Computed properties of WSnO4 (P4/mmm)

WSnO4 was derived from HfSnO4 (P-4m2; itself made from HfO2 by substitution) by replacing Hf by Zr, then replacing Zr by W.

Method
PBE: plane-wave DFT (VASP), gave the structure
MACE-MPA-0: machine-learned potential, relaxed for itself

Computing times, on virtual CPUs of a shared server
Method | k-points | One run
PBE (VASP) | 10×10×7 | 80 s on 1 CPU
r2SCAN (VASP) | 10×10×7 | 3.2 min on 1 CPU
MACE-MPA-0 | n/a | under 1 s on 1 CPU
One run is the wall time to compute the 6-atom cell from scratch, at fixed geometry with those k-points, plus any analysis of its bands, orbitals and charges, which differs between methods.

A machine-learned potential finds that this structure, once disturbed, distorts and gains at least 12 meV per atom. The density of states is a broadened average over interpolated bands, and can be 20% or more from the value at the Fermi level itself.

Structure
{"space_group": "P4/mmm (No. 123)", "abc_angstrom": [3.561, 3.561, 5.124], "angles": [90, 90, 90], "sites": [["O", "4i", 0, 0.5, 0.2683], ["Sn", "1a", 0, 0, 0], ["W", "1d", 0.5, 0.5, 0.5]]}

Properties
Formation energy (eV/atom): PBE gives −1.510
Volume per atom (Å³): PBE gives 10.83, MACE-MPA-0 gives 10.76
Bulk modulus (GPa): PBE gives 217, MACE-MPA-0 gives 265
Density of states at E_F (states/eV per atom): PBE gives 0.65
Shear modulus (GPa): PBE gives 104, MACE-MPA-0 gives 92
Debye temperature from elasticity (K): PBE gives 501, MACE-MPA-0 gives 473
Highest phonon at Γ (cm⁻¹): PBE gives 574, MACE-MPA-0 gives 621

It has no band gap in PBE, and the states at the Fermi level are mainly W d.

Stability
At 0 K, PBE finds no imaginary vibration at the zone centre, though MACE-MPA-0 finds it unstable, with imaginary vibration at the zone centre (down to 112i cm⁻¹).